Relaxed structures: SbSeBr

In SbSeBr, one Br atom in 8 was replaced by Te or I. All runs used one cell of 24 atoms, in which the atoms and the lattice relaxed.

SbSeBr (Pnma), relaxed in PBEsol (VASP):
{"group": "Pnma", "cell": {"a": 8.141, "b": 3.979, "c": 10.494}, "sites": [["Br", "4c", 0.0313, 0.25, 0.6938], ["Sb", "4c", 0.1202, 0.25, 0.1339], ["Se", "4c", 0.1832, 0.75, 0.9569]]}

Te substituting for Br in SbSeBr (Pnma), 1 in 8, spin-polarized, relaxed in PBEsol (VASP):
24
Lattice="0 0 7.9655 8.142 0.0295 0 0.0424 10.4645 3.9828" pbc="T T T"
Br 4.282 2.052 0.996
Se 1.47 0.456 3.005
Sb 7.15 1.448 3.038
Sb 3.103 3.864 3.008
Se 5.609 4.794 3.013
Br 7.959 7.217 2.95
Br 4.326 2.018 4.978
Te 0.269 3.314 4.978
Se 2.646 5.751 4.978
Sb 5.135 6.679 4.978
Sb 0.95 9.099 4.978
Se 6.656 9.995 4.978
Sb 7.15 1.448 6.919
Sb 3.103 3.864 6.949
Se 5.609 4.794 6.944
Se 1.47 0.456 6.952
Br 7.959 7.217 7.007
Br 3.88 8.449 6.997
Br 0.208 3.167 8.961
Se 2.619 5.704 8.961
Sb 5.106 6.648 8.961
Sb 1.001 9.031 8.961
Se 6.677 10.013 8.961
Br 3.88 8.449 10.926

I substituting for Br in SbSeBr (Pnma), 1 in 8, relaxed in PBEsol (VASP):
24
Lattice="0 0 7.9845 8.2504 0.0348 0 0.0478 10.4418 3.9923" pbc="T T T"
Br 4.39 2.034 0.998
Se 1.467 0.432 2.993
Sb 7.238 1.394 2.973
Sb 3.183 3.855 2.998
Se 5.655 4.806 2.983
Br 8.049 7.237 2.985
Br 4.386 2.037 4.99
I 0.255 3.387 4.99
Se 2.712 5.719 4.99
Sb 5.186 6.65 4.99
Sb 1.024 9.014 4.99
Se 6.794 9.962 4.99
Se 1.467 0.432 6.988
Sb 7.238 1.394 7.007
Sb 3.183 3.855 6.983
Se 5.655 4.806 6.998
Br 8.049 7.237 6.996
Br 3.919 8.462 6.979
Br 0.238 3.159 8.983
Se 2.651 5.705 8.983
Sb 5.118 6.669 8.983
Sb 1.011 9.014 8.983
Se 6.793 9.996 8.983
Br 3.919 8.462 10.986
